Relaxed structures: HfTi2PtSe8

Shear strain was applied to HfTi2PtSe8 between [100] and [010]. The strain is the decrease of the right angle between them, in hundredths of a radian. Indices refer to the conventional cell of the ordered crystal (P2/m). Only the atoms relaxed in the strained cells.

HfTi2PtSe8 (P2/m), unstable to distortion according to a learned potential, relaxed in r2SCAN+rVV10 (VASP):
{"group": "P2/m", "cell": {"a": 6.249, "b": 3.647, "c": 12.071, "beta": 90.5}, "sites": [["Hf", "1e", 0.5, 0.5, 0], ["Pt", "1c", 0, 0, 0.5], ["Se", "2m", 0.3239, 0, 0.8692], ["Se", "2m", 0.3297, 0, 0.3772], ["Se", "2n", 0.1592, 0.5, 0.126], ["Se", "2n", 0.1604, 0.5, 0.6188], ["Ti", "1a", 0, 0, 0], ["Ti", "1h", 0.5, 0.5, 0.5]]}

HfTi2PtSe8 (P2/m), unstable to distortion according to a learned potential, relaxed in rev-vdW-DF2 (VASP):
{"group": "P2/m", "cell": {"a": 6.213, "b": 3.637, "c": 11.881, "beta": 90.62}, "sites": [["Hf", "1e", 0.5, 0.5, 0], ["Pt", "1c", 0, 0, 0.5], ["Se", "2m", 0.3236, 0, 0.8644], ["Se", "2m", 0.3316, 0, 0.373], ["Se", "2n", 0.1592, 0.5, 0.1298], ["Se", "2n", 0.1623, 0.5, 0.6232], ["Ti", "1a", 0, 0, 0], ["Ti", "1h", 0.5, 0.5, 0.5]]}

HfTi2PtSe8 (P2/m), +1.2% shear strain between [100] and [010], relaxed in r2SCAN+rVV10 (VASP):
{"group": "P-1", "cell": {"a": 3.647, "b": 6.249, "c": 12.077, "alpha": 89.46, "beta": 89.99, "gamma": 89.31}, "sites": [["Hf", "1e", 0.5, 0.5, 0], ["Pt", "1b", 0, 0, 0.5], ["Se", "2i", 0.0015, 0.3237, 0.1308], ["Se", "2i", 0.0021, 0.3295, 0.6228], ["Se", "2i", 0.4976, 0.1606, 0.3813], ["Se", "2i", 0.4986, 0.1594, 0.874], ["Ti", "1a", 0, 0, 0], ["Ti", "1h", 0.5, 0.5, 0.5]]}

HfTi2PtSe8 (P2/m), +1.2% shear strain between [100] and [010], relaxed in rev-vdW-DF2 (VASP):
{"group": "P-1", "cell": {"a": 3.637, "b": 6.213, "c": 11.881, "alpha": 89.38, "beta": 89.99, "gamma": 89.31}, "sites": [["Hf", "1e", 0.5, 0.5, 0], ["Pt", "1b", 0, 0, 0.5], ["Se", "2i", 0.0015, 0.3236, 0.1356], ["Se", "2i", 0.0025, 0.3317, 0.627], ["Se", "2i", 0.4974, 0.1623, 0.3768], ["Se", "2i", 0.4984, 0.1591, 0.8702], ["Ti", "1a", 0, 0, 0], ["Ti", "1h", 0.5, 0.5, 0.5]]}

HfTi2PtSe8 (P2/m), +2.4% shear strain between [100] and [010], relaxed in r2SCAN+rVV10 (VASP):
{"group": "P-1", "cell": {"a": 3.647, "b": 6.249, "c": 12.077, "alpha": 89.46, "beta": 89.99, "gamma": 88.62}, "sites": [["Hf", "1e", 0.5, 0.5, 0], ["Pt", "1b", 0, 0, 0.5], ["Se", "2i", 0.0029, 0.3236, 0.1308], ["Se", "2i", 0.0042, 0.3295, 0.6228], ["Se", "2i", 0.4951, 0.1606, 0.3813], ["Se", "2i", 0.4972, 0.1595, 0.874], ["Ti", "1a", 0, 0, 0], ["Ti", "1h", 0.5, 0.5, 0.5]]}

HfTi2PtSe8 (P2/m), +2.4% shear strain between [100] and [010], relaxed in rev-vdW-DF2 (VASP):
{"group": "P-1", "cell": {"a": 3.638, "b": 6.213, "c": 11.881, "alpha": 89.38, "beta": 89.99, "gamma": 88.62}, "sites": [["Hf", "1e", 0.5, 0.5, 0], ["Pt", "1b", 0, 0, 0.5], ["Se", "2i", 0.0031, 0.3236, 0.1356], ["Se", "2i", 0.005, 0.3316, 0.627], ["Se", "2i", 0.4949, 0.1624, 0.3768], ["Se", "2i", 0.4967, 0.1592, 0.8703], ["Ti", "1a", 0, 0, 0], ["Ti", "1h", 0.5, 0.5, 0.5]]}

HfTi2PtSe8 (P2/m), +3.6% shear strain between [100] and [010], relaxed in r2SCAN+rVV10 (VASP):
{"group": "P-1", "cell": {"a": 3.647, "b": 6.25, "c": 12.077, "alpha": 89.46, "beta": 89.98, "gamma": 87.94}, "sites": [["Hf", "1e", 0.5, 0.5, 0], ["Pt", "1b", 0, 0, 0.5], ["Se", "2i", 0.0044, 0.3236, 0.1308], ["Se", "2i", 0.006, 0.3294, 0.6228], ["Se", "2i", 0.4926, 0.1605, 0.3813], ["Se", "2i", 0.4958, 0.1595, 0.874], ["Ti", "1a", 0, 0, 0], ["Ti", "1h", 0.5, 0.5, 0.5]]}

HfTi2PtSe8 (P2/m), +3.6% shear strain between [100] and [010], relaxed in rev-vdW-DF2 (VASP):
{"group": "P-1", "cell": {"a": 3.638, "b": 6.214, "c": 11.881, "alpha": 89.38, "beta": 89.98, "gamma": 87.94}, "sites": [["Hf", "1e", 0.5, 0.5, 0], ["Pt", "1b", 0, 0, 0.5], ["Se", "2i", 0.0046, 0.3236, 0.1356], ["Se", "2i", 0.0076, 0.3316, 0.627], ["Se", "2i", 0.4923, 0.1624, 0.3768], ["Se", "2i", 0.4951, 0.1592, 0.8703], ["Ti", "1a", 0, 0, 0], ["Ti", "1h", 0.5, 0.5, 0.5]]}
